Relaxed structures: BiSbSe2Te

In a sheet of BiSbSe2Te, every Bi atom was replaced by Sc, As or In. Each began in the structure of BiSbSe2Te, and the atoms and the in-plane lattice relaxed within its symmetry.

A sheet of AsSbSe2Te, unstable to distortion according to a learned potential, relaxed in PBE (GPAW):
5
Lattice="4.0134 0 0 -2.0067 3.4757 0 0 0 19.7795" pbc="T T F"
Se 2.007 1.159 6.274
Sb 0 0 7.861
Te 0 2.317 10.001
As 2.007 1.159 11.884
Se 0 0 13.24

A sheet of InSbSe2Te, relaxed in PBE (GPAW):
5
Lattice="4.137 0 0 -2.0685 3.5827 0 0 0 20.0067" pbc="T T F"
Se 2.068 1.194 6.468
Sb 0 0 7.956
Te 0 2.388 10.013
In 2.068 1.194 12.048
Se 0 0 13.339

A sheet of InSbSe2Te, held on the lattice of BiSbSe2Te, relaxed in PBE (GPAW):
5
Lattice="4.2044 0 0 -2.1022 3.6411 0 0 0 20.205" pbc="T T F"
Se 2.102 1.214 6.631
Sb 0 0 8.079
Te 0 2.427 10.104
In 2.102 1.214 12.122
Se 0 0 13.383
